Relaxed structures: Ti2V4W3

Films of Ti2V4W3 were cut with (0001), (10-10), (11-20) or (10-11) faces. Each has the bulk's composition, and bare surfaces. Indices refer to the conventional cell of the ordered crystal (P-3m1). The in-plane lattice was held at the bulk's, and all atoms relaxed.

Ti2V4W3 (P-3m1), relaxed in PBEsol:
{"group": "P-3m1", "cell": {"a": 4.342, "c": 7.97}, "sites": [["Ti", "2d", "1/3", "2/3", 0.2188], ["V", "2c", 0, 0, 0.3339], ["V", "2d", "1/3", "2/3", 0.8899], ["W", "1a", 0, 0, 0], ["W", "2d", "1/3", "2/3", 0.5616]]}

The (0001) surface of Ti2V4W3 (P-3m1), 8.0 Å film, relaxed in r2SCAN:
9
Lattice="4.3702 0 0 -2.1851 3.7847 0 0 0 19.9881" pbc="T T F"
W 0 2.523 6.784
V 0 0 7.45
Ti 2.185 1.262 8.101
V 0 2.523 9.131
W 0 0 9.994
V 2.185 1.262 10.857
Ti 0 2.523 11.887
V 0 0 12.538
W 2.185 1.262 13.204

The (0001) surface of Ti2V4W3 (P-3m1), 8.0 Å film, relaxed in PBEsol:
9
Lattice="4.3417 0 0 -2.1709 3.76 0 0 0 19.9881" pbc="T T F"
W 0 2.507 6.809
V 0 0 7.466
Ti 2.171 1.253 8.124
V 0 2.507 9.149
W 0 0 9.994
V 2.171 1.253 10.839
Ti 0 2.507 11.864
V 0 0 12.522
W 2.171 1.253 13.179

The (10-10) surface of Ti2V4W3 (P-3m1), 11.3 Å film, relaxed in r2SCAN:
27
Lattice="4.3702 0 0 0 8.0474 0 0 0 23.0267" pbc="T T F"
Ti 0 1.716 6.43
W 0 4.421 6.681
V 0 7.106 6.653
W 2.185 0.042 7.744
V 2.185 2.73 7.712
V 2.185 5.337 7.728
V 0 0.869 8.911
Ti 0 6.258 8.939
W 0 3.512 8.997
Ti 2.185 1.748 10.268
W 2.185 4.516 10.266
V 2.185 7.155 10.275
W 0 0 11.513
V 0 2.678 11.53
V 0 5.369 11.496
V 2.185 0.892 12.752
W 2.185 3.532 12.76
Ti 2.185 6.3 12.758
W 0 4.536 14.03
Ti 0 1.789 14.088
V 0 7.179 14.116
V 2.185 2.711 15.299
V 2.185 5.317 15.315
W 2.185 8.005 15.282
W 0 3.626 16.346
V 0 0.942 16.374
Ti 0 6.332 16.597

The (10-10) surface of Ti2V4W3 (P-3m1), 11.3 Å film, relaxed in PBEsol:
27
Lattice="4.3417 0 0 0 7.9697 0 0 0 23.0267" pbc="T T F"
Ti 0 1.689 6.476
W 0 4.366 6.706
V 0 7.015 6.696
V 2.171 2.687 7.745
W 2.171 0.028 7.768
V 2.171 5.279 7.757
V 0 0.853 8.934
W 0 3.47 9.023
Ti 0 6.192 8.973
Ti 2.171 1.719 10.27
W 2.171 4.462 10.273
V 2.171 7.081 10.282
W 0 0 11.513
V 0 2.645 11.524
V 0 5.324 11.502
V 2.171 0.889 12.745
W 2.171 3.507 12.754
Ti 2.171 6.251 12.756
W 0 4.5 14.004
Ti 0 1.778 14.053
V 0 7.117 14.092
V 2.171 2.691 15.269
V 2.171 5.283 15.281
W 2.171 7.941 15.259
V 0 0.955 16.331
W 0 3.604 16.32
Ti 0 6.281 16.551

The (11-20) surface of Ti2V4W3 (P-3m1), 8.7 Å film, relaxed in r2SCAN:
36
Lattice="8.0474 0 0 0 7.5695 0 0 0 19.5125" pbc="T T F"
Ti 6.247 1.259 6.451
Ti 1.801 6.31 6.451
V 0.918 1.304 6.619
W 3.484 1.251 6.612
V 2.72 3.745 6.587
V 5.327 3.825 6.587
W 4.564 6.318 6.612
V 7.129 6.265 6.619
W 0 3.785 6.673
W 0 0 8.644
V 2.685 0.01 8.638
V 7.163 2.538 8.64
V 0.884 5.031 8.64
V 5.362 7.56 8.638
Ti 1.783 2.524 8.706
W 4.517 2.522 8.666
W 3.53 5.047 8.666
Ti 6.264 5.045 8.706
W 3.53 1.262 10.847
Ti 6.264 1.261 10.806
Ti 1.783 6.309 10.806
W 4.517 6.307 10.847
V 0.884 1.247 10.872
W 0 3.785 10.869
V 2.685 3.794 10.874
V 5.362 3.775 10.874
V 7.163 6.323 10.872
W 0 0 12.84
V 5.327 0.04 12.925
W 4.564 2.533 12.901
V 7.129 2.48 12.893
W 3.484 5.036 12.901
V 0.918 5.089 12.893
V 2.72 7.53 12.925
Ti 1.801 2.525 13.062
Ti 6.247 5.044 13.062

The (11-20) surface of Ti2V4W3 (P-3m1), 8.7 Å film, relaxed in PBEsol:
36
Lattice="7.9697 0 0 0 7.5201 0 0 0 19.5125" pbc="T T F"
Ti 6.197 1.251 6.464
Ti 1.773 6.269 6.464
W 3.464 1.243 6.621
V 0.912 1.299 6.642
V 2.687 3.727 6.605
V 5.283 3.793 6.605
V 7.058 6.221 6.642
W 4.506 6.277 6.621
W 0 3.76 6.679
V 2.654 0.006 8.646
V 5.315 7.514 8.646
W 0 0 8.653
Ti 1.764 2.509 8.708
W 4.473 2.506 8.673
V 7.09 2.516 8.651
V 0.88 5.005 8.651
W 3.497 5.014 8.673
Ti 6.206 5.011 8.708
W 3.497 1.254 10.839
Ti 6.206 1.251 10.804
Ti 1.764 6.269 10.804
W 4.473 6.266 10.839
V 0.88 1.244 10.861
W 0 3.76 10.86
V 2.654 3.766 10.867
V 5.315 3.754 10.867
V 7.09 6.276 10.861
W 0 0 12.833
V 5.283 0.033 12.908
W 4.506 2.517 12.892
V 7.058 2.461 12.871
W 3.464 5.003 12.892
V 0.912 5.059 12.871
V 2.687 7.487 12.908
Ti 1.773 2.509 13.048
Ti 6.197 5.011 13.048

The (10-11) surface of Ti2V4W3 (P-3m1), 10.2 Å film, spin-polarized, relaxed in r2SCAN (doubtful):
27
Lattice="4.3702 0 0 -2.1851 8.8929 0 0 0 22.8472" pbc="T T F"
Ti 0 7.749 6.601
V 2.185 4.025 6.969
V 0 0.369 7.304
W 0 5.344 7.75
W 2.185 1.599 8.124
W 2.185 6.785 8.31
V 0 2.971 8.714
V 0 8.081 9.088
Ti 2.185 4.306 9.512
Ti 0 0.554 9.906
V 0 5.68 10.237
V 2.185 1.885 10.66
W 2.185 6.979 11.047
W 0 3.238 11.424
W 0 8.391 11.8
V 2.185 4.592 12.187
V 0 0.797 12.61
Ti 0 5.923 12.942
Ti 2.185 2.171 13.335
V 2.185 7.289 13.759
V 0 3.506 14.133
W 0 8.584 14.537
W 2.185 4.877 14.723
W 0 1.132 15.097
V 0 6.107 15.543
V 2.185 2.451 15.878
Ti 2.185 7.62 16.247

The (10-11) surface of Ti2V4W3 (P-3m1), 10.2 Å film, spin-polarized, relaxed in PBEsol:
27
Lattice="4.3417 0 0 -2.1709 8.8121 0 0 0 22.8472" pbc="T T F"
Ti 0 7.726 6.672
V 2.171 3.956 7.114
V 0 0.357 7.406
W 0 5.299 7.754
W 2.171 1.543 8.138
W 2.171 6.727 8.336
V 0 2.958 8.72
V 0 8.012 9.157
Ti 2.171 4.252 9.551
Ti 0 0.564 9.941
V 0 5.622 10.242
V 2.171 1.875 10.684
W 2.171 6.907 11.06
W 0 3.209 11.424
W 0 8.323 11.787
V 2.171 4.542 12.163
V 0 0.796 12.605
Ti 0 5.854 12.906
Ti 2.171 2.166 13.296
V 2.171 7.217 13.69
V 0 3.46 14.127
W 0 8.502 14.511
W 2.171 4.875 14.709
W 0 1.118 15.093
V 0 6.061 15.441
V 2.171 2.462 15.733
Ti 2.171 7.504 16.175
